Relaxed structures: Mg2Cd5HgTe8

The amount of Sb in Mg2Cd5HgTe8 was varied, by putting it in place of one Te atom (site 4 of 6) in cells of 32 and 16 atoms. In each cell the atoms and the lattice relaxed.

Sb substituting for Te (site 4 of 6) in Mg2Cd5HgTe8 (Cm), 6.25% Sb, spin-polarized, relaxed in r2SCAN:
32
Lattice="0 -9.2112 0 7.9737 4.6056 0.0041 2.6654 4.6056 15.1888" pbc="T T T"
Cd 4.005 -2.322 0.049
Cd 4.005 2.322 0.049
Mg 7.965 4.606 0.031
Te 2.635 0 0.947
Te 2.636 -4.606 1.018
Te 6.68 -2.305 0.97
Te 6.68 2.305 0.97
Mg 2.655 -4.606 3.808
Cd 6.649 -2.314 3.796
Cd 2.647 0 3.789
Cd 6.649 2.314 3.796
Te 1.342 -6.885 4.758
Te 5.282 -4.606 4.765
Te 1.342 -2.326 4.758
Te 5.315 0 4.755
Mg 5.328 -4.606 7.545
Cd 9.305 -2.302 7.597
Hg 5.315 0 7.593
Cd 9.305 2.302 7.597
Te 4.007 -2.349 8.539
Te 4.007 2.349 8.539
Te 7.938 4.606 8.531
Te 7.983 0 8.609
Cd 3.992 -2.319 11.377
Mg 7.975 0 11.406
Cd 3.992 2.319 11.377
Cd 7.966 4.606 11.372
Sb 2.663 0 12.264
Te 2.628 -4.606 12.394
Te 6.66 -2.28 12.376
Te 6.66 2.28 12.376
Hg 2.682 0 14.958

Sb substituting for Te (site 4 of 6) in Mg2Cd5HgTe8 (Cm), 6.25% Sb, spin-polarized, relaxed in PBEsol:
32
Lattice="0 -9.1378 0 7.8946 4.5689 0.0074 2.6452 4.5689 15.0593" pbc="T T T"
Cd 3.966 -2.3 0.041
Cd 3.966 2.3 0.041
Mg 7.886 4.569 0.032
Te 2.623 0 0.948
Te 2.611 -4.569 0.987
Te 6.61 -2.274 0.968
Te 6.61 2.274 0.968
Mg 2.627 -4.569 3.768
Cd 6.585 -2.29 3.767
Cd 2.626 0 3.759
Cd 6.585 2.29 3.767
Te 1.328 -6.841 4.721
Te 5.244 -4.569 4.712
Te 1.328 -2.297 4.721
Te 5.265 0 4.72
Mg 5.278 -4.569 7.48
Cd 1.323 -2.282 7.529
Hg 5.261 0 7.531
Cd 1.323 2.282 7.529
Te 3.968 -2.321 8.476
Te 7.907 0 8.518
Te 3.968 2.321 8.476
Te 7.875 4.569 8.471
Cd 3.947 -2.292 11.287
Mg 7.899 0 11.307
Cd 3.947 2.292 11.287
Cd 7.9 4.569 11.282
Sb 2.643 0 12.165
Te 2.621 -4.569 12.278
Te 6.592 -2.276 12.273
Te 6.592 2.276 12.273
Hg 2.654 0 14.847

Sb substituting for Te (site 4 of 6) in Mg2Cd5HgTe8 (Cm), 12.5% Sb, relaxed in r2SCAN:
16
Lattice="-2.6186 0 7.6313 0 -9.2038 0 7.9133 4.6019 0.0207" pbc="T T T"
Cd 3.971 -6.882 0.055
Cd 3.971 -2.322 0.055
Te 6.64 -2.317 0.992
Te 2.605 0 0.962
Te 6.64 2.317 0.992
Te 2.613 -4.602 1.05
Mg 2.636 -4.602 3.842
Cd 6.596 -2.313 3.816
Cd 2.636 0 3.802
Cd 6.596 2.313 3.816
Sb 5.292 0 4.722
Te 1.339 -6.884 4.829
Te 5.253 -4.602 4.834
Te 1.339 -2.32 4.829
Hg 5.305 0 7.411
Mg 5.285 -4.602 7.636

Sb substituting for Te (site 4 of 6) in Mg2Cd5HgTe8 (Cm), 12.5% Sb, relaxed in PBEsol:
16
Lattice="-2.5932 0 7.5604 0 -9.1304 0 7.839 4.5652 0.0213" pbc="T T T"
Cd 3.934 -2.299 0.049
Cd 3.934 2.299 0.049
Te 2.589 -4.565 1.016
Te 6.574 -2.287 0.989
Te 2.593 0 0.96
Te 6.574 2.287 0.989
Mg 2.608 -4.565 3.799
Cd 6.532 -2.286 3.787
Cd 2.618 0 3.769
Cd 6.532 2.286 3.787
Sb 5.244 0 4.689
Te 1.323 -6.841 4.785
Te 5.218 -4.565 4.773
Te 1.323 -2.289 4.785
Hg 5.246 0 7.371
Mg 5.235 -4.565 7.561
